Relaxed structures: TiBi2AlO6

Shear strain was applied to TiBi2AlO6 between [11-20] and [0001]. The strain is the decrease of the right angle between them, in hundredths of a radian. Only the atoms relaxed in the strained cells.

TiBi2AlO6 (R3), +0.75% shear strain between [11-20] and [0001], relaxed in PBEsol (VASP):
10
Lattice="2.7743 4.4136 1.5922 0.0165 4.4032 -3.1844 -2.7413 4.3929 1.5922" pbc="T T T"
O 1.343 7.167 -2.073
O -1.185 4.982 -1.053
O 1.538 4.987 -0.521
O -2.428 7.146 -0.097
Bi -0.004 0.285 -0.002
Ti 0.011 3.593 0.001
Bi 0.02 6.715 0
Al 0.038 10.344 0
O -0.287 4.989 1.569
O 1.168 7.165 2.176

TiBi2AlO6 (R3), +1.5% shear strain between [11-20] and [0001], relaxed in PBEsol (VASP):
10
Lattice="2.7908 4.4239 1.5922 0.033 4.4032 -3.1844 -2.7247 4.3826 1.5922" pbc="T T T"
O 1.373 7.175 -2.071
O -1.163 4.977 -1.054
O 1.561 4.989 -0.524
O -2.402 7.132 -0.094
Bi -0.009 0.284 -0.003
Ti 0.023 3.594 0.003
Bi 0.04 6.715 0.001
Al 0.075 10.344 0
O -0.264 4.992 1.566
O 1.197 7.171 2.176

TiBi2AlO6 (R3), +2.25% shear strain between [11-20] and [0001], relaxed in PBEsol (VASP):
10
Lattice="2.8073 4.4343 1.5922 0.0495 4.4032 -3.1844 -2.7082 4.3722 1.5922" pbc="T T T"
O 1.403 7.183 -2.069
O -1.142 4.973 -1.054
O 1.583 4.991 -0.527
O -2.376 7.118 -0.091
Bi -0.014 0.283 -0.005
Ti 0.034 3.594 0.004
Bi 0.06 6.715 0.001
Al 0.113 10.343 0
O -0.242 4.995 1.564
O 1.225 7.176 2.176
